Relaxed structures: Fe7Co3Pd3Ni

Biaxial strain was applied to Fe7Co3Pd3Ni in the (001) plane. Positive strain is tensile. The atoms and the rest of the lattice relaxed, so that the only stress is the imposed one.

Fe7Co3Pd3Ni (P4mm), +1.2% biaxial strain in the (001) plane, spin-polarized, relaxed in PBE (VASP):
{"group": "P4mm", "cell": {"a": 2.761, "c": 23.118}, "sites": [["Co", "1b", 0.5, 0.5, 0.09], ["Co", "1b", 0.5, 0.5, 0.3537], ["Co", "1b", 0.5, 0.5, 0.4798], ["Fe", "1a", 0, 0, 0.0247], ["Fe", "1a", 0, 0, 0.1533], ["Fe", "1a", 0, 0, 0.2889], ["Fe", "1a", 0, 0, 0.417], ["Fe", "1a", 0, 0, 0.5457], ["Fe", "1a", 0, 0, 0.7056], ["Fe", "1a", 0, 0, 0.8649], ["Ni", "1b", 0.5, 0.5, 0.2207], ["Pd", "1b", 0.5, 0.5, 0.6252], ["Pd", "1b", 0.5, 0.5, 0.7852], ["Pd", "1b", 0.5, 0.5, 0.9453]]}

Fe7Co3Pd3Ni (P4mm), +2.4% biaxial strain in the (001) plane, spin-polarized, relaxed in PBE (VASP):
{"group": "P4mm", "cell": {"a": 2.794, "c": 22.681}, "sites": [["Co", "1b", 0.5, 0.5, 0.0918], ["Co", "1b", 0.5, 0.5, 0.3518], ["Co", "1b", 0.5, 0.5, 0.479], ["Fe", "1a", 0, 0, 0.0263], ["Fe", "1a", 0, 0, 0.1548], ["Fe", "1a", 0, 0, 0.2877], ["Fe", "1a", 0, 0, 0.4157], ["Fe", "1a", 0, 0, 0.5447], ["Fe", "1a", 0, 0, 0.7054], ["Fe", "1a", 0, 0, 0.8656], ["Ni", "1b", 0.5, 0.5, 0.2209], ["Pd", "1b", 0.5, 0.5, 0.6244], ["Pd", "1b", 0.5, 0.5, 0.7855], ["Pd", "1b", 0.5, 0.5, 0.9466]]}

Fe7Co3Pd3Ni (P4mm), +3.6% biaxial strain in the (001) plane, spin-polarized, relaxed in PBE (VASP):
{"group": "P4mm", "cell": {"a": 2.826, "c": 22.248}, "sites": [["Co", "1b", 0.5, 0.5, 0.0929], ["Co", "1b", 0.5, 0.5, 0.3501], ["Co", "1b", 0.5, 0.5, 0.4787], ["Fe", "1a", 0, 0, 0.0274], ["Fe", "1a", 0, 0, 0.156], ["Fe", "1a", 0, 0, 0.2868], ["Fe", "1a", 0, 0, 0.4147], ["Fe", "1a", 0, 0, 0.5438], ["Fe", "1a", 0, 0, 0.7051], ["Fe", "1a", 0, 0, 0.8661], ["Ni", "1b", 0.5, 0.5, 0.2213], ["Pd", "1b", 0.5, 0.5, 0.6236], ["Pd", "1b", 0.5, 0.5, 0.7856], ["Pd", "1b", 0.5, 0.5, 0.9476]]}

Fe7Co3Pd3Ni (P4mm), +3.6% biaxial strain in the (001) plane, other dimensions held, spin-polarized, relaxed in PBE (VASP):
{"group": "P4mm", "cell": {"a": 2.826, "c": 23.511}, "sites": [["Co", "1b", 0.5, 0.5, 0.091], ["Co", "1b", 0.5, 0.5, 0.3533], ["Co", "1b", 0.5, 0.5, 0.479], ["Fe", "1a", 0, 0, 0.0259], ["Fe", "1a", 0, 0, 0.1538], ["Fe", "1a", 0, 0, 0.2891], ["Fe", "1a", 0, 0, 0.4165], ["Fe", "1a", 0, 0, 0.5444], ["Fe", "1a", 0, 0, 0.7051], ["Fe", "1a", 0, 0, 0.8652], ["Ni", "1b", 0.5, 0.5, 0.221], ["Pd", "1b", 0.5, 0.5, 0.6241], ["Pd", "1b", 0.5, 0.5, 0.7852], ["Pd", "1b", 0.5, 0.5, 0.9463]]}
